Relaxed structures: Mo2SSe3

In Mo2SSe3, one Mo atom in 8 (next to 6 Se) was replaced by V or Re. All runs used one cell of 24 atoms, in which the atoms and the lattice relaxed.

V substituting for Mo (next to 6 Se) in Mo2SSe3 (P3m1), 1 in 8, spin-polarized, relaxed in PBE+D3(BJ) (VASP):
{"group": "P3m1", "cell": {"a": 6.498, "c": 12.441}, "sites": [["Mo", "1a", 0, 0, 0.7423], ["Mo", "3d", 0, 0.5, 0.7424], ["Mo", "3d", 0.1658, 0.3315, 0.2526], ["S", "1c", "2/3", "1/3", 0.6208], ["S", "3d", 0.1668, 0.3337, 0.6207], ["Se", "1a", 0, 0, 0.1167], ["Se", "1a", 0, 0, 0.3887], ["Se", "1c", "2/3", "1/3", 0.879], ["Se", "3d", 0.1668, 0.3336, 0.8791], ["Se", "3d", 0.5031, 0.0062, 0.12], ["Se", "3d", 0.5032, 0.0064, 0.3852], ["V", "1c", "2/3", "1/3", 0.2526]]}

Re substituting for Mo (next to 6 Se) in Mo2SSe3 (P3m1), 1 in 8, relaxed in PBE+D3(BJ) (VASP):
{"group": "P3m1", "cell": {"a": 6.455, "c": 12.534}, "sites": [["Mo", "1a", 0, 0, 0.7421], ["Mo", "3d", 0.166, 0.3321, 0.2529], ["Mo", "3d", 0.5001, 0.0003, 0.7422], ["Re", "1c", "2/3", "1/3", 0.2529], ["S", "1c", "2/3", "1/3", 0.6204], ["S", "3d", 0.1668, 0.3335, 0.6205], ["Se", "1a", 0, 0, 0.1164], ["Se", "1a", 0, 0, 0.3895], ["Se", "1c", "2/3", "1/3", 0.8788], ["Se", "3d", 0.1667, 0.3334, 0.8787], ["Se", "3d", 0.5006, 0.0012, 0.117], ["Se", "3d", 0.5008, 0.0017, 0.3887]]}
